Relaxed structures: VMoO2

The amount of Mn in VMoO2 was varied, by putting it in place of one Mo atom in cells of 36 and 16 atoms. In each cell the atoms and the lattice relaxed.

Mn substituting for Mo in VMoO2 (P-3m1), 11.1% Mn, spin-polarized, relaxed in PBE (VASP) (doubtful):
{"group": "R-3m", "cell": {"a": 8.189, "c": 17.885}, "sites": [["Mn", "3a", 0, 0, 0], ["Mo", "6c", 0, 0, 0.3315], ["Mo", "18f", 0, 0.3318, 0], ["O", "18h", 0.1064, 0.5532, 0.7552], ["O", "18h", 0.1106, 0.2212, 0.4198], ["O", "18h", 0.1108, 0.5554, 0.4199], ["V", "3b", 0, 0, 0.5], ["V", "6c", 0, 0, 0.1631], ["V", "18g", 0, 0.3308, 0.5]]}

Mn substituting for Mo in VMoO2 (P-3m1), 25% Mn, spin-polarized, relaxed in PBE (VASP) (doubtful):
{"group": "P-3m1", "cell": {"a": 5.448, "c": 5.96}, "sites": [["Mn", "1b", 0, 0, 0.5], ["Mo", "3f", 0, 0.5, 0.5], ["O", "2d", "1/3", "2/3", 0.7576], ["O", "6i", 0.1701, 0.3401, 0.2319], ["V", "1a", 0, 0, 0], ["V", "3e", 0, 0.5, 0]]}
